Ba2Mg6Si2Ge (Ima2)

Ba2Mg6Si2Ge was built from Ba2Mg6Ge3 (P-62m) by replacing 66.7% of the Ge by Si in an ordered pattern, then rearranging the Si and Ge atoms into a pattern of space group Ima2.

How was it computed?
The geometry is from r2SCAN (VASP, 520 eV cutoff) under symmetry constraints. Single-point runs followed with the hybrid HSE06 (VASP). Values from PBEsol (VASP) follow a separate relaxation.

Computing times, on virtual CPUs of a shared Intel Xeon server
Method | k-points | One run
r2SCAN (VASP) | 4×4×4 | not given
r2SCAN (GPAW) | 4×4×4 | 1.7 h on 8 CPUs
PBEsol (VASP) | 4×4×4 | not given
HSE06 (VASP) | 4×4×4 | not given
HSEsol (VASP) | 4×4×4 | not given
One run is the wall time to compute the 22-atom cell from scratch, at fixed geometry with those k-points, plus any analysis of its bands, orbitals and charges, which differs between methods. HSE06 (VASP) takes its exact exchange from every second k-point along each axis. HSEsol (VASP) takes its exact exchange from every second k-point along each axis.

HSE06 tends to make a metal's bands too wide and its moments too large, so a GGA is often nearer to measurement. The density of states is a broadened average over interpolated bands, and can be 20% or more from the value at the Fermi level itself. The k-mesh alone can make changes of about 3% in the density of states, so its trend here is hardly resolved.

Where are the atoms?
{"space_group": "Ima2 (No. 46)", "abc_angstrom": [9.219, 14.663, 8.461], "angles": [90, 90, 90], "sites": [["Mg", "8c", 0.0009, 0.1013, 0.3986], ["Mg", "4a", 0, 0, 0.7038], ["Mg", "4b", 0.25, 0.3516, 0.1487], ["Mg", "4b", 0.25, 0.6466, 0.1485], ["Mg", "4b", 0.25, 0.0008, 0.2028], ["Si", "4b", 0.25, 0.1826, 0.318], ["Ge", "4b", 0.75, 0.1831, 0.3169], ["Si", "4b", 0.25, 0.4996, 0.3652], ["Ba", "8c", 0.0003, 0.1667, 0.0001]]}

What does the calculation predict?
Property | r2SCAN | HSE06 | PBEsol
Formation energy (eV/atom) | −0.316 | n/a | −0.290
Volume per atom (Å³) | 26.00 | n/a | 25.34
Density of states within 0.4 eV of E_F (states/eV per atom) | 0.36 | 0.30 | 0.40

It has no band gap in r2SCAN. It has none in HSE06 or HSEsol either.

What is known of its stability?
At 0 K, the machine-learned potential PET-OMat-S finds no imaginary vibration in a supercell of 44 atoms.